Relaxed structures: Ba2ZrTaO6

One point defect at a time was put into Ba2ZrTaO6: Ta vacancy; Ba vacancy. The perfect cell has 40 atoms. Its lattice was held, and the atoms relaxed.

Ba2ZrTaO6 (Fm-3m), relaxed in PBEsol (VASP):
{"group": "Fm-3m", "cell": {"a": 8.273}, "sites": [["Ba", "8c", 0.25, 0.25, 0.25], ["O", "24e", 0, 0, 0.2444], ["Ta", "4a", 0, 0, 0], ["Zr", "4b", 0, 0, 0.5]]}

A neutral Ta vacancy in Ba2ZrTaO6 (Fm-3m), 40-atom cell, relaxed in PBEsol (VASP):
{"group": "Pm-3m", "cell": {"a": 8.273}, "sites": [["Ba", "8g", 0.2341, 0.2341, 0.2341], ["O", "6e", 0, 0, 0.2618], ["O", "6f", 0.2432, 0.5, 0.5], ["O", "12h", 0, 0.2588, 0.5], ["Ta", "3c", 0, 0.5, 0.5], ["Zr", "1b", 0.5, 0.5, 0.5], ["Zr", "3d", 0, 0, 0.5]]}

A neutral Ba vacancy in Ba2ZrTaO6 (Fm-3m), 40-atom cell, relaxed in PBEsol (VASP):
{"group": "P-43m", "cell": {"a": 8.273}, "sites": [["Ba", "1b", 0.5, 0.5, 0.5], ["Ba", "3c", 0, 0.5, 0.5], ["Ba", "3d", 0, 0, 0.5], ["O", "12i", 0.0071, 0.2563, 0.2563], ["O", "12i", 0.2507, 0.2507, 0.4949], ["Ta", "4e", 0.2482, 0.2482, 0.2482], ["Zr", "4e", 0.2467, 0.2467, 0.7533]]}
